Relaxed structures: CdCN2

In CdCN2, every C atom was replaced by Si or Ge. Each began in the structure of CdCN2, and the atoms and the lattice relaxed within its symmetry.

CdCN2 (R-3m), relaxed in AM05 (SIESTA):
{"group": "R-3m", "cell": {"a": 3.547, "c": 14.586}, "sites": [["C", "3b", 0, 0, 0.5], ["Cd", "3a", 0, 0, 0], ["N", "6c", 0, 0, 0.4139]]}

CdSiN2 (R-3m), unstable to distortion according to a learned potential, relaxed in AM05 (SIESTA):
{"group": "R-3m", "cell": {"a": 3.549, "c": 16.722}, "sites": [["Cd", "3a", 0, 0, 0], ["N", "6c", 0, 0, 0.4029], ["Si", "3b", 0, 0, 0.5]]}

CdGeN2 (R-3m), unstable to distortion according to a learned potential, relaxed in AM05 (SIESTA):
{"group": "R-3m", "cell": {"a": 3.643, "c": 16.913}, "sites": [["Cd", "3a", 0, 0, 0], ["Ge", "3b", 0, 0, 0.5], ["N", "6c", 0, 0, 0.3983]]}

CdSiN2 (R-3m), held on the lattice of CdCN2, relaxed in AM05 (SIESTA):
{"group": "R-3m", "cell": {"a": 3.547, "c": 14.585}, "sites": [["Cd", "3a", 0, 0, 0], ["N", "6c", 0, 0, 0.3915], ["Si", "3b", 0, 0, 0.5]]}
